Relaxed structures: V3Mo5N8

The amount of In in V3Mo5N8 was varied, by putting it in place of one Mo atom (site 1 of 3) in cells of 48 and 16 atoms. In each cell the atoms and the lattice relaxed.

In substituting for Mo (site 1 of 3) in V3Mo5N8 (P-6m2), 6.67% In, relaxed in r2SCAN:
{"group": "P31m", "cell": {"a": 4.888, "c": 22.221}, "sites": [["In", "1a", 0, 0, 0.7613], ["Mo", "1a", 0, 0, 0.2405], ["Mo", "1a", 0, 0, 0.3697], ["Mo", "1a", 0, 0, 0.4984], ["Mo", "1a", 0, 0, 0.6293], ["Mo", "2b", "1/3", "2/3", 0.2405], ["Mo", "2b", "1/3", "2/3", 0.3694], ["Mo", "2b", "1/3", "2/3", 0.4983], ["Mo", "2b", "1/3", "2/3", 0.6279], ["Mo", "2b", "1/3", "2/3", 0.7594], ["N", "3c", 0, 0.333, 0.559], ["N", "3c", 0, 0.3334, 0.4363], ["N", "3c", 0, 0.3334, 0.0602], ["N", "3c", 0, 0.334, 0.9436], ["N", "3c", 0, 0.6535, 0.8283], ["N", "3c", 0, 0.6603, 0.6908], ["N", "3c", 0, 0.6666, 0.178], ["N", "3c", 0, 0.6667, 0.3024], ["V", "1a", 0, 0, 0.0016], ["V", "1a", 0, 0, 0.1185], ["V", "1a", 0, 0, 0.8856], ["V", "2b", "1/3", "2/3", 0.0015], ["V", "2b", "1/3", "2/3", 0.1185], ["V", "2b", "1/3", "2/3", 0.8841]]}

In substituting for Mo (site 1 of 3) in V3Mo5N8 (P-6m2), 6.67% In, relaxed in PBEsol:
{"group": "P31m", "cell": {"a": 4.857, "c": 22.109}, "sites": [["In", "1a", 0, 0, 0.7611], ["Mo", "1a", 0, 0, 0.241], ["Mo", "1a", 0, 0, 0.3699], ["Mo", "1a", 0, 0, 0.4982], ["Mo", "1a", 0, 0, 0.6287], ["Mo", "2b", "1/3", "2/3", 0.241], ["Mo", "2b", "1/3", "2/3", 0.3696], ["Mo", "2b", "1/3", "2/3", 0.4981], ["Mo", "2b", "1/3", "2/3", 0.6273], ["Mo", "2b", "1/3", "2/3", 0.7588], ["N", "3c", 0, 0.3328, 0.5592], ["N", "3c", 0, 0.3334, 0.4358], ["N", "3c", 0, 0.3334, 0.0602], ["N", "3c", 0, 0.3337, 0.944], ["N", "3c", 0, 0.6516, 0.8279], ["N", "3c", 0, 0.6594, 0.6899], ["N", "3c", 0, 0.6666, 0.1786], ["N", "3c", 0, 0.6668, 0.3033], ["V", "1a", 0, 0, 0.0017], ["V", "1a", 0, 0, 0.1189], ["V", "1a", 0, 0, 0.8853], ["V", "2b", "1/3", "2/3", 0.0016], ["V", "2b", "1/3", "2/3", 0.1188], ["V", "2b", "1/3", "2/3", 0.8841]]}

In substituting for Mo (site 1 of 3) in V3Mo5N8 (P-6m2), 20% In, spin-polarized, relaxed in r2SCAN:
16
Lattice="2.8486 0 0 -1.4243 2.467 0 0 0 23.2622" pbc="T T T"
N -0.101 1.597 0.936
V 1.324 2.419 2.328
N 1.324 0.774 3.301
In 1.324 0.774 5.64
N 1.324 0.774 7.879
Mo 1.324 2.419 9.092
N -0.101 1.597 10.638
Mo 1.324 2.419 11.959
N -0.101 1.597 13.345
Mo 1.324 2.419 14.81
N 1.324 0.774 16.3
Mo 1.324 2.419 17.667
N 1.324 0.774 19.05
V 1.324 2.419 20.371
N -0.101 1.597 21.651
V 1.324 2.419 22.963

In substituting for Mo (site 1 of 3) in V3Mo5N8 (P-6m2), 20% In, spin-polarized, relaxed in PBEsol:
16
Lattice="2.8254 0 0 -1.4127 2.4469 0 0 0 23.1709" pbc="T T T"
N -0.1 1.584 0.935
V 1.313 2.399 2.308
N 1.313 0.768 3.301
In 1.313 0.768 5.623
N 1.313 0.768 7.843
Mo 1.313 2.399 9.066
N -0.1 1.584 10.598
Mo 1.313 2.399 11.918
N -0.1 1.584 13.306
Mo 1.313 2.399 14.75
N 1.313 0.768 16.224
Mo 1.313 2.399 17.59
N 1.313 0.768 18.967
V 1.313 2.399 20.283
N -0.1 1.584 21.572
V 1.313 2.399 22.871
